Relaxed structures: Li2CaMgCl6

In Li2CaMgCl6, one Mg atom in 4 was replaced by Zn, Ag or Sb. All runs used one cell of 40 atoms, in which the atoms and the lattice relaxed.

Li2CaMgCl6 (R3), relaxed in r2SCAN:
{"group": "R3", "cell": {"a": 6.479, "c": 17.857}, "sites": [["Ca", "3a", 0, 0, 0.803], ["Cl", "9b", 0.0049, 0.344, 0.5693], ["Cl", "9b", 0.0413, 0.6869, 0.0637], ["Li", "3a", 0, 0, 0.5032], ["Li", "3a", 0, 0, 0.9996], ["Mg", "3a", 0, 0, 0.3071]]}

Li2CaMgCl6 (R3), relaxed in r2SCAN+D3(BJ)-ATM:
{"group": "R3", "cell": {"a": 6.439, "c": 17.752}, "sites": [["Ca", "3a", 0, 0, 0.8029], ["Cl", "9b", 0.0038, 0.3281, 0.9029], ["Cl", "9b", 0.0419, 0.6892, 0.0641], ["Li", "3a", 0, 0, 0.5024], ["Li", "3a", 0, 0, 0.9986], ["Mg", "3a", 0, 0, 0.3071]]}

Zn substituting for Mg in Li2CaMgCl6 (R3), 1 in 4, relaxed in r2SCAN:
{"group": "R3", "cell": {"a": 12.939, "c": 17.828}, "sites": [["Ca", "3a", 0, 0, 0.197], ["Ca", "9b", 0.1666, 0.3336, 0.5302], ["Cl", "9b", 0.002, 0.3302, 0.4308], ["Cl", "9b", 0.0021, 0.838, 0.0971], ["Cl", "9b", 0.0027, 0.8303, 0.4308], ["Cl", "9b", 0.0208, 0.677, 0.9357], ["Cl", "9b", 0.0211, 0.1771, 0.9361], ["Cl", "9b", 0.1541, 0.0084, 0.604], ["Cl", "9b", 0.156, 0.4793, 0.9362], ["Cl", "9b", 0.1663, 0.1608, 0.763], ["Li", "3a", 0, 0, 0.0005], ["Li", "3a", 0, 0, 0.4996], ["Li", "9b", 0.0007, 0.4997, 0.4966], ["Li", "9b", 0.1673, 0.335, 0.3335], ["Mg", "9b", 0.1665, 0.8329, 0.0262], ["Zn", "3a", 0, 0, 0.6944]]}

Zn substituting for Mg in Li2CaMgCl6 (R3), 1 in 4, relaxed in PBEsol:
{"group": "R3", "cell": {"a": 12.84, "c": 17.641}, "sites": [["Ca", "3a", 0, 0, 0.1976], ["Ca", "9b", 0.1666, 0.3338, 0.5308], ["Cl", "9b", 0.0008, 0.8383, 0.0965], ["Cl", "9b", 0.002, 0.3389, 0.097], ["Cl", "9b", 0.0045, 0.8315, 0.4303], ["Cl", "9b", 0.0218, 0.6765, 0.9346], ["Cl", "9b", 0.0222, 0.1767, 0.935], ["Cl", "9b", 0.154, 0.0094, 0.6034], ["Cl", "9b", 0.1545, 0.4782, 0.9352], ["Cl", "9b", 0.1674, 0.1613, 0.7624], ["Li", "3a", 0, 0, 0.0025], ["Li", "3a", 0, 0, 0.5014], ["Li", "9b", 0.0008, 0.4998, 0.4984], ["Li", "9b", 0.1672, 0.3351, 0.3355], ["Mg", "9b", 0.1663, 0.8328, 0.0263], ["Zn", "3a", 0, 0, 0.6946]]}

Zn substituting for Mg in Li2CaMgCl6 (R3), 1 in 4, relaxed in r2SCAN+D3(BJ)-ATM:
{"group": "R3", "cell": {"a": 12.86, "c": 17.724}, "sites": [["Ca", "3a", 0, 0, 0.1971], ["Ca", "9b", 0.1666, 0.3336, 0.5304], ["Cl", "9b", 0.0011, 0.8372, 0.0968], ["Cl", "9b", 0.0022, 0.3377, 0.0972], ["Cl", "9b", 0.0029, 0.8314, 0.4305], ["Cl", "9b", 0.0211, 0.6761, 0.9354], ["Cl", "9b", 0.0214, 0.1763, 0.9357], ["Cl", "9b", 0.1548, 0.479, 0.9358], ["Cl", "9b", 0.155, 0.0096, 0.6037], ["Cl", "9b", 0.1666, 0.1619, 0.7628], ["Li", "3a", 0, 0, 0.0015], ["Li", "3a", 0, 0, 0.5002], ["Li", "9b", 0.0007, 0.4998, 0.4974], ["Li", "9b", 0.1672, 0.3349, 0.3345], ["Mg", "9b", 0.1665, 0.8329, 0.0261], ["Zn", "3a", 0, 0, 0.6944]]}

Ag substituting for Mg in Li2CaMgCl6 (R3), 1 in 4, spin-polarized, relaxed in r2SCAN:
{"group": "R3", "cell": {"a": 12.986, "c": 17.896}, "sites": [["Ag", "3a", 0, 0, 0.6935], ["Ca", "3a", 0, 0, 0.1972], ["Ca", "9b", 0.0004, 0.501, 0.1972], ["Cl", "9b", 0.0022, 0.8305, 0.4302], ["Cl", "9b", 0.0026, 0.3392, 0.0974], ["Cl", "9b", 0.004, 0.8397, 0.0977], ["Cl", "9b", 0.0196, 0.1771, 0.9366], ["Cl", "9b", 0.0218, 0.6786, 0.9366], ["Cl", "9b", 0.1567, 0.4796, 0.9364], ["Cl", "9b", 0.1615, 0.6705, 0.4313], ["Cl", "9b", 0.1616, 0.0149, 0.5995], ["Li", "3a", 0, 0, 0.0005], ["Li", "3a", 0, 0, 0.4961], ["Li", "9b", 0.0025, 0.503, 0.0014], ["Li", "9b", 0.1668, 0.3354, 0.8311], ["Mg", "9b", 0.0004, 0.4994, 0.6931]]}

Ag substituting for Mg in Li2CaMgCl6 (R3), 1 in 4, spin-polarized, relaxed in PBEsol:
{"group": "R3", "cell": {"a": 12.881, "c": 17.706}, "sites": [["Ag", "3a", 0, 0, 0.6936], ["Ca", "3a", 0, 0, 0.1977], ["Ca", "9b", 0.0002, 0.5008, 0.1977], ["Cl", "9b", 0.0017, 0.3397, 0.097], ["Cl", "9b", 0.0025, 0.8399, 0.0971], ["Cl", "9b", 0.0039, 0.8317, 0.4298], ["Cl", "9b", 0.021, 0.1768, 0.9354], ["Cl", "9b", 0.0225, 0.6778, 0.9355], ["Cl", "9b", 0.1552, 0.4785, 0.9353], ["Cl", "9b", 0.161, 0.0155, 0.599], ["Cl", "9b", 0.1617, 0.6714, 0.4305], ["Li", "3a", 0, 0, 0.0024], ["Li", "3a", 0, 0, 0.4986], ["Li", "9b", 0.0016, 0.5022, 0.0033], ["Li", "9b", 0.1667, 0.3347, 0.8329], ["Mg", "9b", 0.0003, 0.4996, 0.6932]]}

Ag substituting for Mg in Li2CaMgCl6 (R3), 1 in 4, spin-polarized, relaxed in r2SCAN+D3(BJ)-ATM:
{"group": "R3", "cell": {"a": 12.908, "c": 17.791}, "sites": [["Ag", "3a", 0, 0, 0.6937], ["Ca", "3a", 0, 0, 0.1973], ["Ca", "9b", 0.0004, 0.501, 0.1974], ["Cl", "9b", 0.0017, 0.3386, 0.0971], ["Cl", "9b", 0.0023, 0.8316, 0.43], ["Cl", "9b", 0.0031, 0.839, 0.0974], ["Cl", "9b", 0.0201, 0.1763, 0.9361], ["Cl", "9b", 0.022, 0.6775, 0.9363], ["Cl", "9b", 0.1555, 0.4792, 0.9359], ["Cl", "9b", 0.1604, 0.6697, 0.4311], ["Cl", "9b", 0.1624, 0.016, 0.5992], ["Li", "3a", 0, 0, 0.0013], ["Li", "3a", 0, 0, 0.4968], ["Li", "9b", 0.0022, 0.5028, 0.0023], ["Li", "9b", 0.1668, 0.3355, 0.8319], ["Mg", "9b", 0.0004, 0.4994, 0.6931]]}

Sb substituting for Mg in Li2CaMgCl6 (R3), 1 in 4, spin-polarized, relaxed in r2SCAN:
{"group": "R3", "cell": {"a": 13.148, "c": 17.743}, "sites": [["Ca", "3a", 0, 0, 0.1951], ["Ca", "9b", 0.0117, 0.5064, 0.1987], ["Cl", "9b", 0.0012, 0.3404, 0.0955], ["Cl", "9b", 0.0078, 0.8443, 0.0951], ["Cl", "9b", 0.0175, 0.178, 0.9317], ["Cl", "9b", 0.0257, 0.6827, 0.9347], ["Cl", "9b", 0.1359, 0.668, 0.4272], ["Cl", "9b", 0.1589, 0.4801, 0.9338], ["Cl", "9b", 0.1647, 0.0178, 0.6012], ["Cl", "9b", 0.1671, 0.6684, 0.0966], ["Li", "3a", 0, 0, 0.5139], ["Li", "3a", 0, 0, 0.9948], ["Li", "9b", 0.006, 0.5047, 0.9935], ["Li", "9b", 0.1691, 0.345, 0.8339], ["Mg", "9b", 0.1649, 0.3346, 0.0268], ["Sb", "3a", 0, 0, 0.7423]]}

Sb substituting for Mg in Li2CaMgCl6 (R3), 1 in 4, spin-polarized, relaxed in PBEsol:
{"group": "R3", "cell": {"a": 13.041, "c": 17.523}, "sites": [["Ca", "3a", 0, 0, 0.1954], ["Ca", "9b", 0.0103, 0.5061, 0.1996], ["Cl", "9b", 0.0011, 0.3416, 0.0956], ["Cl", "9b", 0.0058, 0.844, 0.0942], ["Cl", "9b", 0.0194, 0.1783, 0.9309], ["Cl", "9b", 0.0269, 0.6817, 0.9336], ["Cl", "9b", 0.1353, 0.6688, 0.426], ["Cl", "9b", 0.1578, 0.4796, 0.9332], ["Cl", "9b", 0.1639, 0.0174, 0.6022], ["Cl", "9b", 0.1665, 0.1665, 0.4302], ["Li", "3a", 0, 0, 0.5133], ["Li", "3a", 0, 0, 0.9961], ["Li", "9b", 0.007, 0.5049, 0.9968], ["Li", "9b", 0.1683, 0.3433, 0.8345], ["Mg", "9b", 0.1653, 0.3346, 0.0268], ["Sb", "3a", 0, 0, 0.7366]]}

Sb substituting for Mg in Li2CaMgCl6 (R3), 1 in 4, spin-polarized, relaxed in r2SCAN+D3(BJ)-ATM:
{"group": "R3", "cell": {"a": 13.067, "c": 17.62}, "sites": [["Ca", "3a", 0, 0, 0.1955], ["Ca", "9b", 0.012, 0.5069, 0.1992], ["Cl", "9b", 0.0002, 0.3399, 0.0954], ["Cl", "9b", 0.007, 0.8437, 0.0947], ["Cl", "9b", 0.0175, 0.1771, 0.9314], ["Cl", "9b", 0.0265, 0.6822, 0.9342], ["Cl", "9b", 0.1347, 0.6674, 0.4268], ["Cl", "9b", 0.1575, 0.4798, 0.9336], ["Cl", "9b", 0.1652, 0.0191, 0.6013], ["Cl", "9b", 0.1668, 0.1652, 0.4297], ["Li", "3a", 0, 0, 0.5135], ["Li", "3a", 0, 0, 0.9956], ["Li", "9b", 0.0064, 0.5052, 0.995], ["Li", "9b", 0.1691, 0.3449, 0.8339], ["Mg", "9b", 0.1646, 0.3346, 0.0267], ["Sb", "3a", 0, 0, 0.7425]]}
